Relaxed structures: NiFe

Biaxial strain was applied to NiFe in the (001) plane. Positive strain is tensile. Indices refer to the conventional cell of the ordered crystal (C2/m). On the cubic axes of the simpler crystal in which Fe and Ni aren't told apart, (001) is of the type {311}. The atoms and the rest of the lattice relaxed, so that the only stress is the imposed one.

NiFe (C2/m), spin-polarized, relaxed in PBEsol (VASP):
{"group": "C2/m", "cell": {"a": 8.198, "b": 2.477, "c": 4.323, "beta": 100.07}, "sites": [["Fe", "4i", 0.1235, 0, 0.3602], ["Ni", "4i", 0.126, 0.5, 0.8663]]}

NiFe (C2/m), -1.5% biaxial strain in the (001) plane, spin-polarized, relaxed in PBEsol (VASP):
{"group": "C2/m", "cell": {"a": 8.075, "b": 2.44, "c": 4.372, "beta": 99.08}, "sites": [["Fe", "4i", 0.1235, 0, 0.3604], ["Ni", "4i", 0.126, 0.5, 0.8668]]}

NiFe (C2/m), -0.75% biaxial strain in the (001) plane, spin-polarized, relaxed in PBEsol (VASP):
{"group": "C2/m", "cell": {"a": 8.137, "b": 2.459, "c": 4.346, "beta": 99.57}, "sites": [["Fe", "4i", 0.1235, 0, 0.3603], ["Ni", "4i", 0.126, 0.5, 0.8665]]}

NiFe (C2/m), +0.75% biaxial strain in the (001) plane, spin-polarized, relaxed in PBEsol (VASP):
{"group": "C2/m", "cell": {"a": 8.26, "b": 2.496, "c": 4.299, "beta": 100.66}, "sites": [["Fe", "4i", 0.1236, 0, 0.36], ["Ni", "4i", 0.126, 0.5, 0.8661]]}

NiFe (C2/m), +1.5% biaxial strain in the (001) plane, spin-polarized, relaxed in PBEsol (VASP):
{"group": "C2/m", "cell": {"a": 8.321, "b": 2.514, "c": 4.276, "beta": 101.3}, "sites": [["Fe", "4i", 0.1237, 0, 0.36], ["Ni", "4i", 0.126, 0.5, 0.8659]]}

NiFe (C2/m), +1.5% biaxial strain in the (001) plane, other dimensions held, spin-polarized, relaxed in PBEsol (VASP):
{"group": "C2/m", "cell": {"a": 8.321, "b": 2.514, "c": 4.324, "beta": 100.23}, "sites": [["Fe", "4i", 0.1232, 0, 0.3594], ["Ni", "4i", 0.1261, 0.5, 0.8657]]}
